Relaxed structures: In4P3As

In In4P3As, every P atom was replaced by N or Sb. Each began in the structure of In4P3As, and the atoms and the lattice relaxed within its symmetry.

In4P3As (P3m1), relaxed in r2SCAN (our DFT code):
{"group": "P3m1", "cell": {"a": 4.204, "c": 13.81}, "sites": [["As", "1b", "1/3", "2/3", 0.6865], ["In", "1b", "1/3", "2/3", 0.0018], ["In", "1b", "1/3", "2/3", 0.4951], ["In", "1c", "2/3", "1/3", 0.2485], ["In", "1c", "2/3", "1/3", 0.7553], ["P", "1b", "1/3", "2/3", 0.1876], ["P", "1c", "2/3", "1/3", 0.4344], ["P", "1c", "2/3", "1/3", 0.9409]]}

In4P3As (P3m1), relaxed in LDA (Quantum ESPRESSO):
{"group": "P3m1", "cell": {"a": 4.136, "c": 13.597}, "sites": [["As", "1b", "1/3", "2/3", 0.6862], ["In", "1b", "1/3", "2/3", 0.0019], ["In", "1b", "1/3", "2/3", 0.4948], ["In", "1c", "2/3", "1/3", 0.2485], ["In", "1c", "2/3", "1/3", 0.7557], ["P", "1b", "1/3", "2/3", 0.1876], ["P", "1c", "2/3", "1/3", 0.4343], ["P", "1c", "2/3", "1/3", 0.941]]}

In4P3As (P3m1), relaxed in MS0 (VASP):
{"group": "P3m1", "cell": {"a": 4.21, "c": 13.85}, "sites": [["As", "1b", "1/3", "2/3", 0.6864], ["In", "1b", "1/3", "2/3", 0.0017], ["In", "1b", "1/3", "2/3", 0.4951], ["In", "1c", "2/3", "1/3", 0.2489], ["In", "1c", "2/3", "1/3", 0.7552], ["P", "1b", "1/3", "2/3", 0.1875], ["P", "1c", "2/3", "1/3", 0.4345], ["P", "1c", "2/3", "1/3", 0.9406]]}

In4P3As (P3m1), relaxed in r2SCAN+SOC (our DFT code):
{"group": "P3m1", "cell": {"a": 4.202, "c": 13.806}, "sites": [["As", "1b", "1/3", "2/3", 0.6865], ["In", "1b", "1/3", "2/3", 0.0018], ["In", "1b", "1/3", "2/3", 0.4951], ["In", "1c", "2/3", "1/3", 0.2485], ["In", "1c", "2/3", "1/3", 0.7553], ["P", "1b", "1/3", "2/3", 0.1876], ["P", "1c", "2/3", "1/3", 0.4344], ["P", "1c", "2/3", "1/3", 0.9408]]}

In4N3As (P3m1), relaxed in r2SCAN (our DFT code):
{"group": "P3m1", "cell": {"a": 3.69, "c": 12.384}, "sites": [["As", "1b", "1/3", "2/3", 0.6787], ["In", "1b", "1/3", "2/3", 0.0142], ["In", "1b", "1/3", "2/3", 0.4622], ["In", "1c", "2/3", "1/3", 0.2378], ["In", "1c", "2/3", "1/3", 0.7895], ["N", "1b", "1/3", "2/3", 0.1898], ["N", "1c", "2/3", "1/3", 0.4145], ["N", "1c", "2/3", "1/3", 0.9632]]}

In4N3As (P3m1), relaxed in LDA (Quantum ESPRESSO):
{"group": "P3m1", "cell": {"a": 3.624, "c": 12.252}, "sites": [["As", "1b", "1/3", "2/3", 0.6774], ["In", "1b", "1/3", "2/3", 0.0145], ["In", "1b", "1/3", "2/3", 0.462], ["In", "1c", "2/3", "1/3", 0.238], ["In", "1c", "2/3", "1/3", 0.7906], ["N", "1b", "1/3", "2/3", 0.1897], ["N", "1c", "2/3", "1/3", 0.4143], ["N", "1c", "2/3", "1/3", 0.9635]]}

In4N3As (P3m1), relaxed in r2SCAN+SOC (our DFT code):
{"group": "P3m1", "cell": {"a": 3.688, "c": 12.383}, "sites": [["As", "1b", "1/3", "2/3", 0.6787], ["In", "1b", "1/3", "2/3", 0.0142], ["In", "1b", "1/3", "2/3", 0.4622], ["In", "1c", "2/3", "1/3", 0.2379], ["In", "1c", "2/3", "1/3", 0.7895], ["N", "1b", "1/3", "2/3", 0.1898], ["N", "1c", "2/3", "1/3", 0.4145], ["N", "1c", "2/3", "1/3", 0.9632]]}

In4Sb3As (P3m1), relaxed in r2SCAN (our DFT code):
{"group": "P3m1", "cell": {"a": 4.548, "c": 14.973}, "sites": [["As", "1b", "1/3", "2/3", 0.688], ["In", "1b", "1/3", "2/3", 0.5103], ["In", "1b", "1/3", "2/3", 0.9973], ["In", "1c", "2/3", "1/3", 0.2537], ["In", "1c", "2/3", "1/3", 0.74], ["Sb", "1b", "1/3", "2/3", 0.1869], ["Sb", "1c", "2/3", "1/3", 0.4432], ["Sb", "1c", "2/3", "1/3", 0.9305]]}

In4Sb3As (P3m1), relaxed in LDA (Quantum ESPRESSO):
{"group": "P3m1", "cell": {"a": 4.465, "c": 14.699}, "sites": [["As", "1b", "1/3", "2/3", 0.6886], ["In", "1b", "1/3", "2/3", 0.5104], ["In", "1b", "1/3", "2/3", 0.9972], ["In", "1c", "2/3", "1/3", 0.2538], ["In", "1c", "2/3", "1/3", 0.7398], ["Sb", "1b", "1/3", "2/3", 0.1867], ["Sb", "1c", "2/3", "1/3", 0.443], ["Sb", "1c", "2/3", "1/3", 0.9303]]}

In4Sb3As (P3m1), relaxed in MS0 (VASP):
{"group": "P3m1", "cell": {"a": 4.535, "c": 14.951}, "sites": [["As", "1b", "1/3", "2/3", 0.6879], ["In", "1b", "1/3", "2/3", 0.5098], ["In", "1b", "1/3", "2/3", 0.9975], ["In", "1c", "2/3", "1/3", 0.2536], ["In", "1c", "2/3", "1/3", 0.7409], ["Sb", "1b", "1/3", "2/3", 0.1867], ["Sb", "1c", "2/3", "1/3", 0.4426], ["Sb", "1c", "2/3", "1/3", 0.931]]}

In4Sb3As (P3m1), relaxed in r2SCAN+SOC (our DFT code):
{"group": "P3m1", "cell": {"a": 4.546, "c": 14.97}, "sites": [["As", "1b", "1/3", "2/3", 0.6882], ["In", "1b", "1/3", "2/3", 0.5105], ["In", "1b", "1/3", "2/3", 0.9972], ["In", "1c", "2/3", "1/3", 0.2538], ["In", "1c", "2/3", "1/3", 0.7399], ["Sb", "1b", "1/3", "2/3", 0.1868], ["Sb", "1c", "2/3", "1/3", 0.4432], ["Sb", "1c", "2/3", "1/3", 0.9304]]}
